Computed properties of PbHg3STe3 (Pmm2)

This crystal was built from BeHg3STe3 (Pmm2; itself made from HgTe by substitution) by replacing Be by Zn, then replacing Zn by Pb.

Method
PBEsol: plane-wave DFT (VASP), gave the structure
HSE06: hybrid DFT (VASP), at the PBEsol geometry
PET-OMAD-S: machine-learned potential, relaxed for itself
r2SCAN: meta-GGA DFT (VASP), relaxed for itself

Computing times, on virtual CPUs of a shared Intel Xeon server
Method | k-points | One run
PBEsol (VASP) | 8×4×6 | 6 min on 1 CPU
r2SCAN (VASP) | 8×4×6 | 3.6 min on 12 CPUs
MVS (VASP) | 8×4×6 | 5.8 min on 6 CPUs
HSE06 (VASP) | 8×4×6 | 31 min on 16 CPUs
HSE12s (VASP) | 5×2×3 | 8.3 min on 16 CPUs
PET-OMAD-S | n/a | under 1 s on 1 CPU
One run is the wall time to compute the 8-atom cell from scratch, at fixed geometry with those k-points, plus any analysis of its bands, orbitals and charges, which differs between methods. HSE06 (VASP) takes its exact exchange from every second k-point along each axis.

Spin-orbit coupling is left out of the properties listed below, though the crystal holds Hg, Pb and Te. The formation energy's elemental references include the S8 molecule.

Structure
The crystal is orthorhombic (Pmm2). Its primitive cell in JSON:
{"lattice_angstrom": [[4.6746, 0.0, 0.0], [0.0, 9.0061, 0.0], [0.0, 0.0, 6.5664]], "species": ["Pb", "S", "Te", "Te", "Te", "Hg", "Hg", "Hg"], "fractional": [[0.0, 0.0, 0.9378], [0.5, 0.0, 0.7042], [0.0, 0.2467, 0.2703], [0.5, 0.5, 0.7724], [0.0, 0.7533, 0.2703], [0.5, 0.2512, 0.5113], [0.0, 0.5, 0.0224], [0.5, 0.7488, 0.5113]]}

Properties
Property | PBEsol | HSE06 | PET-OMAD-S | r2SCAN
Band gap (eV) | 0.44 | 1.10 | n/a | 0.72
Formation energy (eV/atom) | −0.144 | n/a | −0.154 | −0.216
Volume per atom (Å³) | 34.56 | n/a | 34.54 | 35.56
Harmonic-mean hole mass (m_e) | n/a | n/a | n/a | 1.44
Highest TO phonon at Γ (cm⁻¹) | 214 | n/a | 214 | n/a

In PBEsol the gap is indirect; the valence edge is mainly Te p and S p.

Stability
At 0 K, PBEsol finds a vibration that is very soft or unstable.